Relaxed structures: InGa2AlAs4

In InGa2AlAs4, one In atom in 4 was replaced by Cd, Sn or Pb. All runs used one cell of 32 atoms, in which the atoms and the lattice relaxed.

Cd substituting for In in InGa2AlAs4 (Pmm2), 1 in 4, spin-polarized, relaxed in r2SCAN:
32
Lattice="8.1163 0 0 0 -8.1087 0.0011 -4.0582 0.0015 -11.7077" pbc="T T T"
Ga 4.058 -6.076 -11.683
Ga 4.058 -2.032 -11.703
As -2.013 -6.085 -10.305
As 2.013 -6.085 -10.305
As -2.024 -2.024 -10.299
As 2.024 -2.024 -10.299
Al -2.029 -8.102 -8.881
Al 2.029 -8.102 -8.881
Ga -2.034 -4.061 -8.895
Ga 2.034 -4.061 -8.895
As 0 -4.049 -7.494
As 4.058 -4.035 -7.518
As 0 -0.004 -7.495
As 4.058 -0.004 -7.527
In 0 -6.082 -5.854
In 4.058 -6.083 -5.86
In 0 -2.025 -5.843
Cd 4.058 -2.011 -5.849
As 2.03 -6.081 -4.212
As 6.086 -6.081 -4.212
As 2.037 -2.028 -4.189
As 6.079 -2.028 -4.189
Al 2.018 -4.051 -2.814
Al 6.098 -4.051 -2.814
Ga 2.018 -0.008 -2.82
Ga 6.098 -0.008 -2.82
As 0 -8.099 -1.388
As 0 -4.067 -1.395
As 4.058 -4.053 -1.425
As 4.058 0 -1.417
Ga 4.058 -6.075 -0.017
Ga 4.058 -2.032 -0.009

Cd substituting for In in InGa2AlAs4 (Pmm2), 1 in 4, spin-polarized, relaxed in PBEsol:
32
Lattice="8.0997 0 0 0 -8.0984 0.0011 -4.0498 0.0016 -11.6727" pbc="T T T"
Ga 4.05 -2.029 -11.668
Ga 4.05 -6.069 -11.647
As -2.009 -6.075 -10.272
As 2.009 -6.075 -10.272
As -2.02 -2.023 -10.266
As 2.02 -2.023 -10.266
Al -2.027 -8.091 -8.851
Al 2.027 -8.091 -8.851
Ga -2.032 -4.056 -8.863
Ga 2.032 -4.056 -8.863
As 0 -4.043 -7.468
As 4.05 -4.02 -7.484
As 0 -0.005 -7.465
As 4.05 -0.013 -7.491
In 4.05 -6.074 -5.85
In 0 -6.073 -5.837
In 0 -2.024 -5.822
Cd 4.05 -2.01 -5.834
As 2.028 -6.075 -4.205
As 6.072 -6.075 -4.205
As 2.043 -2.024 -4.187
As 6.057 -2.024 -4.187
Al 2.013 -4.045 -2.811
Al 6.086 -4.045 -2.811
Ga 2.014 -0.008 -2.816
Ga 6.086 -0.008 -2.816
As 0 -8.09 -1.386
As 0 -4.062 -1.39
As 4.05 -4.048 -1.421
As 4.05 0.001 -1.415
Ga 4.05 -6.067 -0.017
Ga 4.05 -2.029 -0.009

Sn substituting for In in InGa2AlAs4 (Pmm2), 1 in 4, relaxed in r2SCAN:
32
Lattice="8.1899 0 0 0 -8.1901 0.0019 -4.095 0.0027 -11.6314" pbc="T T T"
Ga 4.095 -6.135 -11.621
Ga 0 -2.048 -11.628
As -2.041 -6.146 -10.236
As 2.041 -6.146 -10.236
As -2.05 -2.043 -10.23
As 2.05 -2.043 -10.23
Ga -2.032 -4.1 -8.851
Ga 2.032 -4.1 -8.851
Al -2.035 -8.183 -8.839
Al 2.035 -8.183 -8.839
As 0 -8.182 -7.45
As 4.095 -8.142 -7.469
As 4.095 -4.14 -7.475
As 0 -4.104 -7.449
In 0 -6.142 -5.812
In 4.095 -6.137 -5.777
Sn 4.095 -2.051 -5.823
In 0 -2.049 -5.845
As 2.038 -6.142 -4.174
As 6.152 -6.142 -4.174
As 2.013 -2.044 -4.163
As 6.177 -2.044 -4.163
Ga 2.046 -8.178 -2.776
Ga 6.144 -8.178 -2.776
Al 2.045 -4.101 -2.787
Al 6.145 -4.101 -2.787
As 0 -8.188 -1.388
As 0 -4.095 -1.399
As 4.095 -4.087 -1.41
As 4.095 -0.004 -1.396
Ga 4.095 -6.137 -0.01
Ga 0 -2.051 -0.002

Sn substituting for In in InGa2AlAs4 (Pmm2), 1 in 4, relaxed in PBEsol:
32
Lattice="8.1923 0 0 0 -8.1878 -0.0012 -4.0962 -0.0017 -11.5685" pbc="T T T"
Ga 0 -6.14 -11.559
Ga 0 -2.051 -11.565
As -2.058 -6.147 -10.177
As 2.058 -6.147 -10.177
As -2.053 -2.046 -10.18
As 2.053 -2.046 -10.18
Ga -2.033 -4.094 -8.803
Ga 2.033 -4.094 -8.803
Al -2.037 -0.004 -8.789
Al 2.037 -0.004 -8.789
As 0 -8.178 -7.412
As 4.096 -8.16 -7.408
As 0 -4.109 -7.414
As 4.096 -4.133 -7.424
In 0 -6.141 -5.784
In 0 -2.053 -5.828
Sn 4.096 -2.062 -5.785
In 4.096 -6.138 -5.74
As 2.036 -6.142 -4.158
As 6.156 -6.142 -4.158
As 2.017 -2.041 -4.154
As 6.175 -2.041 -4.154
Ga 2.056 -8.172 -2.765
Ga 6.137 -8.172 -2.765
Al 2.054 -4.104 -2.777
Al 6.138 -4.104 -2.777
As 0 -4.086 -1.405
As 4.096 -4.091 -1.392
As 0 -0.004 -1.395
As 4.096 0 -1.38
Ga 0 -6.138 -0.011
Ga 0 -2.048 -0.006

Pb substituting for In in InGa2AlAs4 (Pmm2), 1 in 4, relaxed in r2SCAN:
32
Lattice="8.1922 0 0 0 -8.1914 0.0024 -4.0961 0.0035 -11.6782" pbc="T T T"
Ga 4.096 -2.051 -11.668
Ga 0 -2.05 -11.675
Ga 4.096 -6.136 -11.642
As -2.014 -6.146 -10.299
As 2.014 -6.146 -10.299
As -2.047 -2.043 -10.265
As 2.047 -2.043 -10.265
Al -2.026 -8.169 -8.884
Al 2.026 -8.169 -8.884
Ga -2.024 -4.114 -8.897
Ga 2.024 -4.114 -8.897
As 4.096 -8.053 -7.566
As 4.096 -4.217 -7.561
As 0 -8.187 -7.475
As 0 -4.101 -7.473
In 0 -2.047 -5.854
Pb 4.096 -2.041 -5.873
In 0 -6.145 -5.835
In 4.096 -6.138 -5.787
As 2.034 -6.143 -4.184
As 6.158 -6.143 -4.184
As 1.963 -2.047 -4.13
As 6.23 -2.047 -4.13
Ga 2.032 -8.182 -2.778
Ga 6.16 -8.182 -2.778
Al 2.03 -4.103 -2.785
Al 6.162 -4.103 -2.785
As 0 -8.178 -1.366
As 0 -4.111 -1.376
As 4.096 -4.082 -1.427
As 4.096 -0.011 -1.414
Ga 4.096 -6.136 -0.047

Pb substituting for In in InGa2AlAs4 (Pmm2), 1 in 4, relaxed in PBEsol:
32
Lattice="8.1852 0 0 0 -8.1835 0.002 -4.0926 0.0029 -11.634" pbc="T T T"
Ga 4.093 -6.131 -11.597
Ga 0 -2.047 -11.629
Ga 4.093 -2.048 -11.627
As -2.016 -6.139 -10.258
As 2.016 -6.139 -10.258
As -2.047 -2.044 -10.228
As 2.047 -2.044 -10.228
Ga -2.023 -4.109 -8.861
Ga 2.023 -4.109 -8.861
Al -2.024 -8.165 -8.849
Al 2.024 -8.165 -8.849
As 4.093 -8.053 -7.525
As 4.093 -4.208 -7.526
As 0 -8.177 -7.443
As 0 -4.1 -7.445
In 0 -6.138 -5.813
In 4.093 -6.13 -5.763
In 0 -2.047 -5.841
Pb 4.093 -2.042 -5.844
As 2.031 -6.139 -4.172
As 6.154 -6.139 -4.172
As 1.958 -2.042 -4.123
As 6.227 -2.042 -4.123
Ga 2.032 -8.173 -2.769
Ga 6.154 -8.173 -2.769
Al 2.029 -4.099 -2.778
Al 6.156 -4.099 -2.778
As 0 -8.171 -1.364
As 0 -4.106 -1.372
As 4.093 -4.076 -1.421
As 4.093 -0.011 -1.408
Ga 4.093 -6.13 -0.046
